Relaxed structures from a DFT study of interstitial Ni in Si2ON2 (Cmc21)

They can include metastable forms and reference structures, such as a clean host or a free molecule. Learned potentials proposed many of the starting structures, and made any amorphous part.

A periodic cell (N32NiO16Si32, charge +2, atomic moments summing to 1.9 μB), relaxed in r2SCAN:
81
Lattice="8.8846 -5.5009 0 -8.8846 -5.5009 0 0 -5.5009 -9.712" pbc="T T T"
Ni 0.01 -12.779 -9.61
O 0.01 -15.182 -9.521
O 0.009 -9.806 -9.487
O -4.438 -12.544 -9.441
O 4.459 -12.542 -9.446
N -2.488 -14.44 -8.964
N 2.509 -14.439 -8.963
N -1.772 -11.768 -9.036
N 1.792 -11.767 -9.036
N -6.976 -11.694 -8.968
N 6.997 -11.695 -8.968
N -2.52 -8.954 -8.969
N 2.538 -8.953 -8.969
Si -1.573 -11.861 -7.266
Si 1.593 -11.859 -7.266
Si -5.989 -9.107 -7.279
Si -2.857 -9.09 -7.285
Si 2.876 -9.089 -7.285
Si 6.009 -9.107 -7.28
Si -1.553 -6.34 -7.279
Si 1.573 -6.339 -7.28
O 0.01 -12.289 -7.152
O -4.422 -9.441 -7.042
O 4.441 -9.441 -7.045
O 0.01 -6.666 -7.021
N -1.907 -10.342 -6.561
N 1.926 -10.341 -6.56
N -2.525 -13.078 -6.547
N 2.544 -13.077 -6.547
N -6.936 -10.329 -6.531
N 6.955 -10.329 -6.531
N -2.483 -7.584 -6.538
N 2.504 -7.583 -6.538
Si -1.56 -10.197 -4.867
Si 1.58 -10.196 -4.866
Si -5.97 -7.431 -4.86
Si -2.838 -7.437 -4.861
Si 2.858 -7.436 -4.861
Si 5.991 -7.432 -4.859
Si -1.553 -4.672 -4.858
Si 1.573 -4.671 -4.857
O 0.01 -9.876 -4.625
O -4.404 -7.09 -4.601
O 4.424 -7.09 -4.601
O 0.01 -4.316 -4.603
N -1.94 -11.705 -4.119
N 1.961 -11.705 -4.119
N -2.485 -8.955 -4.119
N 2.505 -8.954 -4.118
N -6.351 -8.949 -4.116
N 6.37 -8.95 -4.116
N -1.871 -6.21 -4.101
N 1.891 -6.21 -4.101
Si -2.859 -9.117 -2.453
Si 2.877 -9.115 -2.452
Si -7.305 -6.355 -2.447
Si 7.327 -6.356 -2.447
Si -1.581 -6.338 -2.427
Si 1.598 -6.337 -2.427
Si -2.878 -3.583 -2.445
Si 2.897 -3.584 -2.444
O 0.011 -12.187 -2.197
O -4.425 -9.423 -2.171
O 4.443 -9.417 -2.17
O 0.008 -6.7 -1.944
N -1.924 -10.34 -1.689
N 1.944 -10.34 -1.688
N -6.366 -7.582 -1.68
N -2.476 -7.602 -1.674
N 2.491 -7.601 -1.673
N 6.389 -7.583 -1.679
N -1.939 -4.828 -1.689
N 1.956 -4.827 -1.688
Si -2.91 -7.456 -0.024
Si 2.93 -7.455 -0.024
Si -7.295 -4.686 -0.022
Si 7.316 -4.687 -0.022
Si -1.56 -4.631 -0.033
Si 1.578 -4.63 -0.032
Si -2.851 -1.917 -0.009
Si 2.871 -1.917 -0.009

A periodic cell (N32NiO16Si32, charge +4, atomic moments summing to 1.9 μB), relaxed in r2SCAN:
81
Lattice="8.8846 -5.5009 0 -8.8846 -5.5009 0 0 -5.5009 -9.712" pbc="T T T"
O -0.005 -15.217 -9.497
Ni -0.005 -12.287 -9.467
O -0.004 -10.173 -9.475
O -4.493 -12.593 -9.45
O 4.483 -12.596 -9.449
N -2.525 -14.453 -8.966
N 2.514 -14.454 -8.966
N -7 -11.687 -8.969
N -1.96 -11.748 -9.012
N 1.951 -11.75 -9.012
N 6.988 -11.686 -8.968
N -2.456 -8.928 -8.953
N 2.449 -8.929 -8.954
O -0.004 -12.241 -7.37
Si -1.639 -11.86 -7.28
Si 1.632 -11.862 -7.28
Si -5.982 -9.11 -7.291
Si -2.845 -9.082 -7.28
Si 2.835 -9.083 -7.281
Si 5.974 -9.108 -7.291
Si -1.569 -6.329 -7.287
Si 1.556 -6.328 -7.287
O -4.412 -9.406 -7.05
O 4.403 -9.397 -7.046
O -0.006 -6.597 -6.994
N -1.921 -10.348 -6.551
N 1.914 -10.35 -6.551
N -2.511 -13.098 -6.529
N 2.506 -13.098 -6.53
N -6.903 -10.339 -6.523
N 6.891 -10.339 -6.523
N -2.461 -7.585 -6.529
N 2.445 -7.586 -6.529
Si -1.577 -10.206 -4.863
Si 1.571 -10.206 -4.863
Si -5.972 -7.444 -4.858
Si -2.832 -7.433 -4.856
Si 2.822 -7.433 -4.856
Si 5.961 -7.441 -4.858
Si -1.568 -4.672 -4.86
Si 1.556 -4.673 -4.861
O -0.006 -4.291 -4.659
O -0.003 -9.948 -4.611
O -4.406 -7.117 -4.615
O 4.395 -7.108 -4.623
N -1.993 -11.704 -4.109
N 1.984 -11.706 -4.11
N -6.376 -8.95 -4.111
N -2.471 -8.953 -4.112
N 2.467 -8.954 -4.113
N 6.361 -8.949 -4.112
N -1.871 -6.208 -4.099
N 1.859 -6.209 -4.1
Si -2.871 -9.111 -2.448
Si 2.862 -9.112 -2.449
Si -7.318 -6.352 -2.443
Si 7.307 -6.352 -2.442
Si -1.591 -6.348 -2.42
Si 1.58 -6.35 -2.42
Si -2.897 -3.589 -2.443
Si 2.885 -3.59 -2.444
O -0.005 -12.177 -2.235
O -4.438 -9.421 -2.19
O 4.428 -9.422 -2.186
O -0.006 -6.679 -1.927
N -1.944 -10.341 -1.683
N 1.933 -10.341 -1.684
N -6.409 -7.592 -1.677
N -2.518 -7.594 -1.688
N 2.508 -7.595 -1.688
N 6.397 -7.591 -1.677
N -1.965 -4.828 -1.692
N 1.956 -4.83 -1.692
Si -2.966 -7.483 -0.039
Si 2.956 -7.485 -0.04
Si -7.329 -4.672 -0.014
Si -1.644 -4.663 -0.037
Si 1.636 -4.664 -0.036
Si 7.318 -4.672 -0.013
Si -2.832 -1.911 -0.006
Si 2.823 -1.911 -0.006

A periodic cell (N32NiO16Si32), relaxed in r2SCAN:
81
Lattice="8.8846 -5.5009 0 -8.8846 -5.5009 0 0 -5.5009 -9.712" pbc="T T T"
Si 2.873 -12.921 -9.707
Si -7.335 -10.161 -9.702
Si -1.554 -10.176 -9.695
Si 7.298 -10.175 -9.701
Si -2.86 -7.429 -9.7
O 4.449 -12.598 -9.453
O -4.441 -12.164 -9.527
O -0.026 -15.302 -9.442
O 0.019 -9.819 -9.441
Ni 4.413 -9.296 -9.345
N 2.491 -14.427 -8.951
N -6.982 -11.688 -8.965
N -1.9 -11.703 -8.953
N 1.951 -11.675 -8.954
N 2.566 -8.929 -8.956
N -2.602 -14.45 -8.94
N 6.951 -11.685 -8.944
N -2.49 -8.938 -8.945
Si -1.558 -11.828 -7.275
Si 1.583 -11.813 -7.278
Si -6.016 -9.071 -7.28
Si -2.869 -9.078 -7.274
Si -1.557 -6.331 -7.269
Si 1.577 -6.328 -7.283
Si 2.952 -9.076 -7.232
Si 5.98 -9.085 -7.205
O 0.014 -12.139 -7.015
O -4.443 -9.395 -7.033
O 0.011 -6.671 -7.013
O 4.464 -9.426 -6.659
N -2.486 -13.062 -6.516
N 2.507 -13.057 -6.527
N -6.943 -10.313 -6.529
N -1.946 -10.32 -6.521
N 1.951 -10.302 -6.533
N 6.976 -10.315 -6.522
N -2.495 -7.566 -6.519
N 2.533 -7.549 -6.533
Si -1.563 -10.169 -4.85
Si 1.582 -10.157 -4.857
Si -6.011 -7.411 -4.853
Si 2.888 -7.41 -4.851
Si 1.58 -4.666 -4.854
Si -2.865 -7.418 -4.846
Si 6.026 -7.415 -4.839
Si -1.56 -4.67 -4.841
O 0.008 -9.838 -4.617
O -4.437 -7.1 -4.598
O 4.457 -7.081 -4.586
O 0.01 -4.349 -4.591
N -1.931 -11.676 -4.088
N 1.953 -11.666 -4.099
N -6.391 -8.919 -4.101
N -2.482 -8.926 -4.093
N 2.498 -8.915 -4.093
N 6.407 -8.925 -4.086
N -1.945 -6.176 -4.089
N 1.956 -6.174 -4.098
Si -2.865 -9.076 -2.424
Si 2.872 -9.069 -2.421
Si -7.306 -6.312 -2.426
Si -1.572 -6.328 -2.416
Si 1.574 -6.322 -2.428
Si 7.32 -6.327 -2.417
Si -2.862 -3.578 -2.416
Si 2.867 -3.565 -2.43
O 0.008 -12.147 -2.171
O -4.443 -9.439 -2.216
O 4.446 -9.397 -2.181
O 0.002 -6.658 -2.18
N -1.946 -10.317 -1.66
N 1.933 -10.302 -1.664
N -2.512 -7.566 -1.665
N 2.506 -7.555 -1.668
N 6.397 -7.568 -1.66
N -6.363 -7.549 -1.681
N -1.934 -4.817 -1.656
N 1.934 -4.804 -1.675
Si -2.95 -7.356 -0.005
Si 1.58 -4.669 -0.001
Si 2.946 -1.846 -0.018

A periodic cell (N32NiO16Si32, charge -2), relaxed in r2SCAN:
81
Lattice="8.8846 -5.5009 0 -8.8846 -5.5009 0 0 -5.5009 -9.712" pbc="T T T"
Si -2.869 -12.947 -9.707
Si -1.6 -10.172 -9.71
Si -1.326 -15.601 -9.592
Si 1.308 -15.601 -9.6
O -4.443 -12.601 -9.489
O 4.416 -12.589 -9.5
O -0.016 -9.843 -9.487
N -6.972 -11.721 -9.011
N -1.954 -11.683 -8.952
N 1.924 -11.684 -8.955
N 6.945 -11.721 -9.007
N -2.543 -8.946 -8.963
N 2.511 -8.946 -8.965
N -2.513 -14.427 -8.942
N 2.495 -14.427 -8.947
Ni -0.005 -4.477 -7.708
Si -1.453 -6.319 -7.364
Si 1.422 -6.318 -7.368
Si -1.596 -11.814 -7.278
Si 1.566 -11.813 -7.282
Si -6.048 -9.075 -7.288
Si 6.022 -9.078 -7.286
Si -2.898 -9.045 -7.28
Si 2.87 -9.043 -7.283
O -0.015 -12.123 -7.027
O -4.473 -9.398 -7.005
O 4.445 -9.399 -7.01
O -0.015 -7.037 -6.911
N -2.532 -7.526 -6.552
N 2.505 -7.523 -6.557
N -2.499 -13.064 -6.513
N 2.471 -13.061 -6.517
N -7.017 -10.297 -6.511
N -1.977 -10.306 -6.524
N 1.947 -10.305 -6.528
N 6.982 -10.304 -6.506
Si -2.88 -7.429 -4.876
Si 2.853 -7.427 -4.88
Si -1.592 -10.175 -4.846
Si 1.567 -10.174 -4.849
Si -6.036 -7.422 -4.845
Si 6.008 -7.422 -4.841
Si -1.588 -4.687 -4.827
Si 1.557 -4.685 -4.83
O -0.013 -9.869 -4.628
O -4.459 -7.117 -4.61
O 4.431 -7.113 -4.609
O -0.015 -4.377 -4.536
N -1.962 -11.683 -4.088
N 1.937 -11.681 -4.09
N -6.412 -8.935 -4.1
N -2.499 -8.93 -4.091
N 2.475 -8.929 -4.096
N 6.383 -8.936 -4.098
N -1.98 -6.189 -4.089
N 1.949 -6.188 -4.093
Si -2.861 -9.121 -2.394
Si 2.835 -9.117 -2.398
Si -7.309 -6.302 -2.39
Si -1.597 -6.348 -2.42
Si 1.567 -6.347 -2.424
Si 7.285 -6.302 -2.388
Si -2.881 -3.584 -2.428
Si 2.854 -3.585 -2.43
O -0.012 -12.132 -2.197
O -4.462 -9.388 -2.222
O 4.434 -9.384 -2.218
O -0.015 -6.619 -2.212
N -6.414 -7.6 -1.683
N -2.503 -7.586 -1.668
N 2.474 -7.583 -1.671
N 6.393 -7.601 -1.68
N -1.974 -4.837 -1.669
N 1.943 -4.835 -1.672
N -2.057 -10.378 -1.608
N 2.032 -10.376 -1.613
O -0.011 -9.341 -0.642
Si 2.845 -7.442 0.001
Si 1.567 -4.671 0
Si -2.892 -1.913 -0.018
Si 2.865 -1.915 -0.019

A periodic cell (N32NiO16Si32, charge -2, atomic moments summing to 1.2 μB), relaxed in r2SCAN:
81
Lattice="8.8846 -5.5009 0 -8.8846 -5.5009 0 0 -5.5009 -9.712" pbc="T T T"
Si -2.823 -7.491 -9.711
O 0.002 -15.374 -9.509
O -4.478 -12.665 -9.483
O 4.483 -12.671 -9.476
Ni 0.003 -11.854 -9.065
N -2.503 -14.461 -8.978
N 2.504 -14.459 -8.978
N -6.947 -11.709 -8.97
N -1.991 -11.693 -8.964
N 1.997 -11.689 -8.968
N 6.952 -11.71 -8.969
N -2.44 -8.988 -8.962
N 2.45 -8.986 -8.963
Si -6.018 -9.07 -7.3
Si -2.844 -9.138 -7.311
Si 2.849 -9.138 -7.311
Si 6.022 -9.071 -7.299
Si -1.576 -6.356 -7.296
Si 1.581 -6.356 -7.297
Si -1.32 -11.849 -7.233
Si 1.322 -11.849 -7.234
O -4.439 -9.397 -7.062
O 4.443 -9.398 -7.059
O 0.002 -6.654 -7.037
N -2.437 -13.087 -6.557
N 2.442 -13.085 -6.559
N 2.491 -7.605 -6.55
N -6.92 -10.346 -6.549
N -1.929 -10.343 -6.52
N 1.932 -10.343 -6.521
N 6.924 -10.347 -6.548
N -2.486 -7.606 -6.549
O 0.001 -12.135 -6.177
Si -1.555 -10.202 -4.861
Si 1.56 -10.201 -4.862
Si -2.881 -7.462 -4.884
Si 2.886 -7.462 -4.885
Si -6.048 -7.444 -4.898
Si 6.053 -7.446 -4.896
Si -1.58 -4.708 -4.875
Si 1.585 -4.707 -4.876
O -4.459 -7.155 -4.669
O 4.465 -7.157 -4.668
O 0.003 -4.435 -4.641
O 0.002 -9.833 -4.539
N -1.984 -11.689 -4.088
N 1.989 -11.688 -4.089
N -2.499 -8.957 -4.109
N 2.505 -8.957 -4.11
N 6.419 -8.95 -4.114
N -6.414 -8.949 -4.116
N -1.984 -6.209 -4.119
N 1.99 -6.208 -4.122
Si -2.891 -9.103 -2.442
Si 2.895 -9.102 -2.443
Si -1.576 -6.359 -2.444
Si 1.581 -6.36 -2.447
Si -7.298 -6.346 -2.438
Si 7.302 -6.347 -2.437
Si -2.824 -3.619 -2.433
Si 2.828 -3.619 -2.435
O 0.003 -6.766 -2.312
O 0.002 -12.113 -2.223
O -4.468 -9.428 -2.217
O 4.472 -9.429 -2.217
N -1.972 -10.344 -1.677
N 1.976 -10.343 -1.678
N -6.408 -7.604 -1.681
N -2.513 -7.598 -1.687
N 2.52 -7.596 -1.687
N 6.412 -7.605 -1.679
N -1.9 -4.855 -1.698
N 1.906 -4.857 -1.7
O 0.006 -3.535 -0.243
Si -2.889 -7.432 -0.005
Si 2.894 -7.431 -0.005
Si -7.3 -4.695 -0.013
Si 7.303 -4.697 -0.012
Si -1.298 -4.607 -0.033
Si 1.308 -4.606 -0.035
Si 2.828 -1.988 -0.001

A periodic cell (N32NiO16Si32, charge -4), relaxed in r2SCAN:
81
Lattice="8.8846 -5.5009 0 -8.8846 -5.5009 0 0 -5.5009 -9.712" pbc="T T T"
Si 2.895 -12.881 -9.693
Si 1.575 -10.105 -9.678
Si -2.825 -7.513 -9.709
Si 1.277 -15.529 -9.574
Si -1.578 -10.326 -9.592
Si 7.433 -10.16 -9.618
O 4.485 -12.609 -9.507
O -4.438 -12.495 -9.494
O -0.009 -9.857 -9.437
N -1.749 -11.938 -9.005
N -7.016 -11.636 -9.015
N 6.152 -9.052 -9.008
N 2.5 -8.846 -8.955
N -1.873 -6.298 -8.992
N 2.471 -14.347 -8.947
N 2.025 -11.592 -8.921
N -2.551 -9.045 -8.942
Ni -0.138 -15.187 -7.751
Si -0.947 -12.905 -7.616
Si 1.258 -6.119 -7.397
Si 5.983 -9.131 -7.288
Si -6.065 -8.989 -7.279
Si 2.846 -8.897 -7.259
Si -1.487 -6.358 -7.319
Si 1.655 -11.683 -7.235
Si -2.895 -9.114 -7.227
O -4.518 -9.351 -7.041
O 4.399 -9.311 -6.968
O 0.09 -11.835 -6.896
O -0.042 -7.017 -6.835
N -2.595 -7.518 -6.554
N 2.47 -7.382 -6.564
N -2.383 -13.175 -6.543
N 2.539 -12.958 -6.499
N 6.907 -10.378 -6.502
N -2.043 -10.275 -6.483
N -7.02 -10.19 -6.486
N 2.001 -10.179 -6.487
Si -1.598 -10.203 -4.925
Si -2.879 -7.471 -4.865
Si 6.083 -7.423 -4.919
Si 2.883 -7.331 -4.907
Si 1.556 -10.074 -4.83
Si -6.027 -7.345 -4.82
Si -1.617 -4.719 -4.833
Si 1.551 -4.615 -4.827
O 4.486 -7.109 -4.694
O -0.018 -9.834 -4.578
O -0.039 -4.412 -4.551
O -4.449 -7.123 -4.535
N -1.92 -11.715 -4.091
N 1.98 -11.579 -4.072
N -2.497 -8.958 -4.071
N 6.396 -8.955 -4.088
N -6.493 -8.833 -4.072
N 2.469 -8.818 -4.079
N -1.982 -6.216 -4.072
N 2.018 -6.088 -4.065
Si -2.904 -9.158 -2.419
Si 2.865 -9.031 -2.395
Si -1.603 -6.391 -2.4
Si 1.577 -6.283 -2.415
Si 7.286 -6.321 -2.406
Si -7.295 -6.201 -2.38
Si -2.829 -3.62 -2.408
Si 2.81 -3.507 -2.417
O 0.011 -12.061 -2.195
O -4.52 -9.377 -2.248
O 4.459 -9.327 -2.221
O 0.004 -6.64 -2.237
N 6.484 -7.657 -1.657
N -2.529 -7.641 -1.684
N -6.407 -7.511 -1.669
N 2.513 -7.494 -1.653
N 1.895 -4.756 -1.654
N -2.176 -10.448 -1.605
N 2.056 -10.278 -1.605
N -1.982 -4.905 -1.607
O -0.097 -9.532 -0.7
Si -2.894 -7.494 -0.007
Si 2.859 -1.814 0

A periodic cell (N32NiO16Si32, charge -3, atomic moments summing to 0.6 μB), relaxed in r2SCAN:
81
Lattice="8.8846 -5.5009 0 -8.8846 -5.5009 0 0 -5.5009 -9.712" pbc="T T T"
Si -2.872 -12.941 -9.698
Si 2.846 -12.94 -9.699
Si -1.601 -10.163 -9.704
Si 1.574 -10.162 -9.704
O -4.446 -12.6 -9.498
O 4.419 -12.595 -9.505
Si -7.557 -10.112 -9.548
Si 7.53 -10.114 -9.548
O -0.014 -9.885 -9.519
N -6.955 -11.695 -8.999
N 6.928 -11.697 -8.999
N -2.526 -8.928 -8.961
N 2.498 -8.927 -8.96
N -2.519 -14.416 -8.928
N 2.494 -14.415 -8.929
N -1.966 -11.672 -8.944
N 1.939 -11.672 -8.944
O -0.015 -7.618 -7.565
Ni -0.012 -4.623 -7.567
Si -1.249 -6.444 -7.409
Si 1.219 -6.445 -7.409
Si -1.597 -11.81 -7.273
Si 1.571 -11.81 -7.273
Si -6.032 -9.078 -7.266
Si 6.006 -9.079 -7.266
Si -2.853 -9.019 -7.272
Si 2.826 -9.018 -7.271
O -0.013 -12.109 -7.029
O -4.434 -9.329 -7.013
O 4.407 -9.325 -7.01
N -2.505 -13.047 -6.509
N 2.48 -13.045 -6.51
N -6.943 -10.295 -6.493
N -1.974 -10.307 -6.515
N 1.947 -10.306 -6.515
N 6.913 -10.299 -6.493
N -2.436 -7.529 -6.524
N 2.406 -7.528 -6.525
Si -2.85 -7.407 -4.878
Si 2.823 -7.406 -4.879
Si -1.587 -4.671 -4.855
Si 1.559 -4.67 -4.855
Si -1.595 -10.166 -4.841
Si 1.569 -10.165 -4.841
Si -6.023 -7.412 -4.842
Si 5.996 -7.412 -4.842
O -0.013 -9.87 -4.613
O -4.439 -7.108 -4.624
O 4.412 -7.106 -4.627
O -0.014 -4.343 -4.529
N -1.98 -11.668 -4.08
N 1.954 -11.667 -4.081
N -6.413 -8.917 -4.09
N -2.49 -8.914 -4.082
N 2.464 -8.912 -4.083
N 6.384 -8.918 -4.091
N -1.965 -6.169 -4.075
N 1.938 -6.168 -4.076
Si -2.859 -9.101 -2.389
Si 2.831 -9.101 -2.389
Si -7.306 -6.282 -2.381
Si -1.595 -6.326 -2.412
Si 1.567 -6.325 -2.413
Si 7.279 -6.282 -2.381
Si -2.879 -3.565 -2.428
Si 2.851 -3.565 -2.428
O -0.013 -12.106 -2.209
O -4.461 -9.357 -2.219
O 4.433 -9.356 -2.218
O -0.014 -6.6 -2.183
N -6.421 -7.585 -1.676
N -2.494 -7.57 -1.658
N 2.466 -7.57 -1.659
N 6.394 -7.586 -1.677
N -1.987 -4.822 -1.66
N 1.959 -4.822 -1.66
N -2.067 -10.36 -1.604
N 2.039 -10.359 -1.604
O -0.014 -9.412 -0.585
Si -2.879 -1.892 -0.01
Si 2.852 -1.892 -0.009

A periodic cell (N32NiO16Si32, charge -3, atomic moments summing to 1.8 μB), relaxed in r2SCAN:
81
Lattice="8.8846 -5.5009 0 -8.8846 -5.5009 0 0 -5.5009 -9.712" pbc="T T T"
O -4.496 -12.6 -9.515
O 4.469 -12.598 -9.518
O -0.013 -9.929 -9.509
N -2.528 -14.428 -8.971
N 2.502 -14.428 -8.971
N -2.005 -11.677 -8.965
N 1.978 -11.678 -8.965
N -7.006 -11.649 -8.99
N 6.979 -11.648 -8.991
N -2.468 -8.907 -8.973
N 2.442 -8.908 -8.973
O -0.015 -7.43 -7.501
Si -1.603 -11.822 -7.301
Si 1.575 -11.823 -7.301
Si -6.015 -9.102 -7.282
Si 5.988 -9.101 -7.281
Si -2.826 -9.01 -7.293
Si 2.799 -9.011 -7.292
Si -1.305 -6.346 -7.304
Si 1.276 -6.344 -7.303
O -0.014 -12.073 -7.093
O -4.407 -9.304 -7.094
O 4.38 -9.304 -7.088
Ni -0.016 -4.514 -6.706
N -2.514 -13.062 -6.554
N 2.487 -13.063 -6.554
N -6.762 -10.398 -6.48
N 6.74 -10.396 -6.483
N -1.968 -10.311 -6.546
N 1.941 -10.313 -6.546
N -2.434 -7.533 -6.538
N 2.404 -7.534 -6.538
Si -1.597 -10.155 -4.88
Si 1.571 -10.155 -4.879
Si -6.042 -7.452 -4.878
Si 6.014 -7.451 -4.878
Si -2.858 -7.369 -4.898
Si 2.831 -7.369 -4.899
Si -1.31 -4.672 -4.841
Si 1.284 -4.671 -4.842
O -0.013 -9.858 -4.629
O -4.459 -7.127 -4.642
O 4.432 -7.125 -4.643
N -1.98 -11.665 -4.129
N 1.953 -11.665 -4.129
N -6.488 -8.924 -4.13
N -2.508 -8.909 -4.128
N 2.481 -8.909 -4.128
N 6.459 -8.924 -4.131
N -1.942 -6.178 -4.093
N 1.914 -6.179 -4.093
O -0.014 -4.447 -3.732
Si 2.888 -9.05 -2.466
Si -2.916 -9.05 -2.467
Si -7.308 -6.295 -2.457
Si 7.281 -6.295 -2.457
Si -2.822 -3.568 -2.479
Si 2.794 -3.568 -2.478
Si -1.564 -6.319 -2.443
Si 1.536 -6.319 -2.444
O -4.498 -9.34 -2.259
O 4.47 -9.339 -2.258
O -0.014 -12.039 -2.232
O -0.014 -6.703 -2.093
N -2.056 -10.318 -1.7
N 2.028 -10.319 -1.699
N -6.455 -7.57 -1.688
N -2.521 -7.561 -1.684
N 2.492 -7.562 -1.684
N 6.428 -7.57 -1.69
N -1.997 -4.834 -1.662
N 1.969 -4.835 -1.662
O -0.013 -9.719 -0.098
Si -2.915 -7.425 -0.016
Si 2.889 -7.426 -0.017
Si -1.6 -4.677 -0.013
Si 1.573 -4.678 -0.012
Si -7.329 -4.648 -0.031
Si 7.302 -4.647 -0.033
Si -2.819 -1.889 -0.01
Si 2.792 -1.89 -0.009

A periodic cell (N32NiO16Si32, charge -1, atomic moments summing to 0.8 μB), relaxed in r2SCAN:
81
Lattice="8.8846 -5.5009 0 -8.8846 -5.5009 0 0 -5.5009 -9.712" pbc="T T T"
Si 2.87 -12.935 -9.69
Si -7.288 -10.195 -9.683
Si -1.586 -10.194 -9.684
Si 1.575 -10.182 -9.674
Si 7.321 -10.183 -9.676
Si -2.861 -7.434 -9.69
O 4.447 -12.596 -9.451
O 0.019 -15.391 -9.422
O -0.008 -9.885 -9.426
Ni 4.448 -8.883 -9.318
N 2.504 -14.438 -8.934
N -6.856 -11.696 -8.944
N -2.016 -11.696 -8.945
N 1.929 -11.717 -8.939
N 6.965 -11.716 -8.94
N 2.528 -9 -8.902
N 6.368 -8.999 -8.904
N -2.494 -8.938 -8.935
Si -1.613 -11.86 -7.296
Si 1.544 -11.848 -7.268
Si -6.014 -9.086 -7.264
Si -2.86 -9.085 -7.265
Si 1.623 -6.359 -7.295
Si -1.534 -6.346 -7.269
Si 2.884 -9.111 -7.232
Si 6.01 -9.109 -7.234
O -0.033 -12.176 -7.047
O -4.437 -9.374 -7.006
O 0.043 -6.673 -7.049
O 4.447 -9.5 -6.83
N -2.516 -13.087 -6.497
N 2.473 -13.084 -6.503
N -6.912 -10.346 -6.511
N -1.961 -10.345 -6.511
N 1.913 -10.343 -6.5
N 6.981 -10.343 -6.502
N -2.462 -7.583 -6.504
N 2.524 -7.587 -6.496
Si -1.59 -10.188 -4.84
Si 1.555 -10.186 -4.834
Si -6.015 -7.429 -4.834
Si -2.858 -7.428 -4.835
Si 2.875 -7.441 -4.826
Si 6.02 -7.441 -4.827
Si -1.544 -4.685 -4.836
Si 1.601 -4.686 -4.84
O -0.018 -9.862 -4.588
O -4.437 -7.095 -4.621
O 4.447 -7.133 -4.556
O 0.029 -4.361 -4.59
N -1.954 -11.691 -4.075
N 1.938 -11.691 -4.086
N -6.374 -8.941 -4.079
N -2.5 -8.941 -4.08
N 2.469 -8.941 -4.077
N 6.426 -8.941 -4.078
N -1.926 -6.189 -4.087
N 1.965 -6.19 -4.074
Si -2.86 -9.066 -2.393
Si 2.865 -9.085 -2.41
Si -7.308 -6.335 -2.409
Si -1.567 -6.334 -2.41
Si 1.582 -6.327 -2.402
Si 7.313 -6.327 -2.402
Si -2.856 -3.583 -2.412
Si 2.871 -3.566 -2.392
O 0.001 -12.159 -2.173
O -4.437 -9.455 -2.188
O 4.447 -9.361 -2.228
O 0.01 -6.656 -2.173
N 1.934 -10.317 -1.657
N -6.363 -7.551 -1.68
N -2.511 -7.551 -1.682
N 2.501 -7.574 -1.651
N 6.393 -7.573 -1.651
N -1.925 -4.816 -1.658
N -1.934 -10.319 -1.645
N 1.946 -4.819 -1.644
O -4.436 -6.017 -0.374
Si -5.662 -7.159 -0.106
Si -3.211 -7.159 -0.106

A periodic cell (N32NiO16Si32, charge +1, atomic moments summing to 1 μB), relaxed in r2SCAN:
81
Lattice="8.8846 -5.5009 0 -8.8846 -5.5009 0 0 -5.5009 -9.712" pbc="T T T"
Ni 0.002 -12.393 -9.631
O 0.003 -15.318 -9.468
O 0.003 -9.713 -9.457
O -4.436 -12.563 -9.448
O 4.442 -12.564 -9.447
N -2.508 -14.448 -8.963
N 2.514 -14.448 -8.963
N -6.951 -11.695 -8.96
N -1.858 -11.725 -9.005
N 1.863 -11.726 -9.005
N 6.956 -11.695 -8.96
N -2.532 -8.947 -8.963
N 2.538 -8.947 -8.963
Si -1.589 -11.844 -7.268
Si 1.593 -11.844 -7.269
Si -6.006 -9.099 -7.283
Si -2.873 -9.084 -7.283
Si 2.878 -9.084 -7.282
Si 6.011 -9.099 -7.284
Si -1.565 -6.339 -7.284
Si 1.57 -6.338 -7.284
O 0.002 -12.205 -7.124
O -4.438 -9.423 -7.025
O 4.443 -9.424 -7.024
O 0.002 -6.667 -7.034
N -2.513 -13.078 -6.536
N 2.517 -13.078 -6.536
N -6.943 -10.328 -6.53
N -1.936 -10.332 -6.544
N 1.941 -10.333 -6.544
N 6.947 -10.328 -6.53
N -2.492 -7.58 -6.531
N 2.496 -7.58 -6.532
Si -1.571 -10.188 -4.86
Si 1.576 -10.188 -4.86
Si -5.992 -7.43 -4.855
Si -2.853 -7.433 -4.857
Si 2.858 -7.434 -4.857
Si 5.997 -7.43 -4.854
Si -1.563 -4.672 -4.858
Si 1.568 -4.672 -4.857
O 0.003 -9.869 -4.63
O -4.423 -7.094 -4.604
O 4.428 -7.094 -4.604
O 0.003 -4.324 -4.605
N -1.946 -11.697 -4.108
N 1.951 -11.697 -4.108
N -6.369 -8.944 -4.109
N -2.494 -8.948 -4.109
N 2.499 -8.948 -4.109
N 6.375 -8.945 -4.109
N -1.899 -6.201 -4.102
N 1.904 -6.201 -4.102
Si -2.873 -9.104 -2.441
Si 2.877 -9.104 -2.44
Si -7.312 -6.343 -2.434
Si -1.586 -6.338 -2.426
Si 1.59 -6.338 -2.427
Si 7.316 -6.343 -2.433
Si -2.874 -3.583 -2.436
Si 2.879 -3.583 -2.436
O 0.002 -12.177 -2.192
O -4.441 -9.43 -2.179
O 4.446 -9.431 -2.179
O 0.002 -6.698 -2.03
N -1.935 -10.329 -1.679
N 1.939 -10.33 -1.679
N -6.375 -7.577 -1.675
N -2.515 -7.582 -1.687
N 2.519 -7.582 -1.687
N 6.379 -7.577 -1.675
N -1.928 -4.82 -1.683
N 1.933 -4.821 -1.683
Si -2.892 -7.45 -0.017
Si 2.897 -7.451 -0.017
Si -7.31 -4.685 -0.006
Si 7.315 -4.685 -0.006
Si -1.559 -4.629 -0.018
Si 1.565 -4.629 -0.017
Si -2.873 -1.919 -0.002
Si 2.878 -1.919 -0.002
